Relaxed structures: NiFe2O4

One point defect at a time was put into NiFe2O4: O vacancy (next to 2 Fe and 2 Ni); Fe vacancy (4-fold site); Fe-on-Ni antisite. The perfect cell has 28 atoms. Its lattice was held, and the atoms relaxed.

NiFe2O4 (Imma), spin-polarized, relaxed in r2SCAN:
{"group": "Imma", "cell": {"a": 5.935, "b": 5.955, "c": 8.347}, "sites": [["Fe", "4b", 0, 0, 0.5], ["Fe", "4e", 0, 0.25, 0.128], ["Ni", "4d", 0.25, 0.25, 0.75], ["O", "8h", 0, 0.011, 0.7419], ["O", "8i", 0.2341, 0.25, 0.5033]]}

NiFe2O4 (Imma), spin-polarized, relaxed in PBEsol (doubtful):
{"group": "Imma", "cell": {"a": 5.644, "b": 5.741, "c": 8.198}, "sites": [["Fe", "4d", 0.25, 0.25, 0.75], ["Fe", "4e", 0, 0.25, 0.3824], ["Ni", "4a", 0, 0, 0], ["O", "8h", 0, 0.0231, 0.7552], ["O", "8i", 0.2364, 0.25, 0.9825]]}

A neutral O vacancy (next to 2 Fe and 2 Ni) in NiFe2O4 (Imma), 28-atom cell, spin-polarized, relaxed in r2SCAN:
27
Lattice="-5.9548 0 0 0 -5.9348 0 0 0 8.3465" pbc="T T T"
Ni -0.02 -2.951 0.045
Ni -0.02 -0.016 0.045
O -1.326 -4.451 0.101
Fe -2.997 -1.484 1.003
O -5.942 -5.838 2.049
O -5.942 -3.064 2.049
O -3.02 -5.82 2.066
Fe -1.506 -4.451 2.096
O -3.02 -3.082 2.066
Fe -4.486 -4.451 2.177
Fe -0.006 -1.484 3.141
O -1.578 -4.451 4.101
O -4.422 -4.451 4.161
Ni -3 -2.961 4.153
O -4.416 -1.484 4.231
O -1.565 -1.484 4.215
Ni -3 -0.006 4.153
Fe -0.038 -4.451 5.237
O -2.992 -2.839 6.205
Fe -1.491 -1.484 6.242
O -2.992 -0.128 6.205
O -0.001 -2.886 6.34
Fe -4.479 -1.484 6.26
O -0.001 -0.081 6.34
Fe -2.649 -4.451 7.107
O -4.567 -1.484 8.293
O -1.435 -1.484 8.278

A neutral O vacancy (next to 2 Fe and 2 Ni) in NiFe2O4 (Imma), 28-atom cell, spin-polarized, relaxed in PBEsol (doubtful):
27
Lattice="-5.6435 0 0 0 -5.741 0 0 0 8.198" pbc="T T T"
Ni -5.596 -5.676 0.005
Ni -5.596 -2.936 0.005
O -1.342 -4.306 0.123
Fe -2.791 -1.435 0.957
O -5.628 -5.596 1.946
O -5.628 -3.015 1.946
Fe -4.269 -4.306 1.967
Fe -1.411 -4.306 2.025
O -2.835 -5.604 2.07
O -2.835 -3.008 2.07
Fe -0.001 -1.435 3.128
O -4.164 -4.306 3.947
O -1.478 -4.306 3.934
Ni -2.827 -5.732 4.099
Ni -2.827 -2.879 4.099
O -4.16 -1.435 4.253
O -1.492 -1.435 4.253
Fe 0 -4.306 5.068
O -2.834 -2.763 6.148
O -2.834 -0.107 6.148
O -5.634 -2.738 6.215
Fe -4.21 -1.435 6.167
Fe -1.421 -1.435 6.176
O -5.634 -0.132 6.215
Fe -2.936 -4.306 7.329
O -4.3 -1.435 8.073
O -1.304 -1.435 8.065

A neutral Fe vacancy (4-fold site) in NiFe2O4 (Imma), 28-atom cell, spin-polarized, relaxed in r2SCAN:
27
Lattice="-5.9548 0 0 0 -5.9348 0 0 0 8.3465" pbc="T T T"
Ni 0 -2.958 0.018
Ni 0 -0.009 0.018
O -4.503 -4.451 0.161
O -1.452 -4.451 0.161
Fe -2.977 -1.484 1.006
O -2.977 -5.836 2.067
O 0 -5.825 2.077
Fe -4.466 -4.451 2.109
Fe -1.488 -4.451 2.109
O -2.977 -3.067 2.067
O 0 -3.078 2.077
Fe 0 -1.484 3.205
O -4.272 -4.451 3.854
O -1.683 -4.451 3.854
Ni -2.977 -2.963 4.16
O -4.363 -1.484 4.233
O -1.592 -1.484 4.233
Ni -2.977 -0.005 4.16
O -2.977 -2.861 6.245
O -2.977 -0.107 6.245
Fe -4.542 -1.484 6.273
Fe -1.413 -1.484 6.273
O 0 -2.761 6.383
O 0 -0.206 6.383
Fe -2.977 -4.451 7.317
O -4.538 -1.484 8.331
O -1.417 -1.484 8.331

A neutral Fe vacancy (4-fold site) in NiFe2O4 (Imma), 28-atom cell, spin-polarized, relaxed in PBEsol (doubtful):
27
Lattice="-5.6435 0 0 0 -5.741 0 0 0 8.198" pbc="T T T"
O -4.317 -4.306 0.129
O -1.326 -4.306 0.129
Fe -2.822 -1.435 0.965
O -2.822 -5.623 2.047
O 0 -5.612 2.007
O -2.822 -2.989 2.047
O 0 -2.999 2.007
Fe -4.225 -4.306 2.082
Fe -1.418 -4.306 2.082
Fe 0 -1.435 3.158
O -4.077 -4.306 3.84
O -1.567 -4.306 3.84
Ni -2.822 -5.715 4.096
Ni -2.822 -2.897 4.096
O -4.131 -1.435 4.255
O -1.512 -1.435 4.255
O -2.822 -2.755 6.099
O -2.822 -0.115 6.099
Fe -4.251 -1.435 6.165
Fe -1.392 -1.435 6.165
O 0 -2.62 6.276
O 0 -0.25 6.276
Fe -2.822 -4.306 7.207
O -4.306 -1.435 8.102
O -1.338 -1.435 8.102
Ni 0 -5.74 8.191
Ni 0 -2.872 8.191

A neutral Fe-on-Ni antisite in NiFe2O4 (Imma), 28-atom cell, spin-polarized, relaxed in r2SCAN:
{"group": "P2/m", "cell": {"a": 5.935, "b": 5.955, "c": 8.347, "beta": 90.0}, "sites": [["Fe", "1a", 0, 0, 0], ["Fe", "2m", 0.2497, 0, 0.3771], ["Fe", "2n", 0.2467, 0.5, 0.1237], ["Fe", "4o", 0.255, 0.2519, 0.746], ["Ni", "1d", 0.5, 0, 0], ["Ni", "1f", 0, 0.5, 0.5], ["Ni", "1h", 0.5, 0.5, 0.5], ["O", "2m", 0.0148, 0, 0.7566], ["O", "2m", 0.4876, 0, 0.7544], ["O", "2n", 0.0165, 0.5, 0.7464], ["O", "2n", 0.4891, 0.5, 0.7472], ["O", "4o", 0.2468, 0.2361, 0.9923], ["O", "4o", 0.25, 0.2616, 0.5067]]}

A neutral Fe-on-Ni antisite in NiFe2O4 (Imma), 28-atom cell, spin-polarized, relaxed in PBEsol (doubtful):
{"group": "P2/m", "cell": {"a": 5.741, "b": 5.644, "c": 8.198, "beta": 90.0}, "sites": [["Fe", "1a", 0, 0, 0], ["Fe", "2m", 0.2587, 0, 0.3832], ["Fe", "2n", 0.2489, 0.5, 0.1216], ["Fe", "4o", 0.245, 0.2483, 0.7528], ["Ni", "1d", 0.5, 0, 0], ["Ni", "1f", 0, 0.5, 0.5], ["Ni", "1h", 0.5, 0.5, 0.5], ["O", "2m", 0.0128, 0, 0.7634], ["O", "2m", 0.473, 0, 0.757], ["O", "2n", 0.0192, 0.5, 0.7439], ["O", "2n", 0.4713, 0.5, 0.7473], ["O", "4o", 0.2417, 0.2312, 0.9864], ["O", "4o", 0.2495, 0.2623, 0.5199]]}
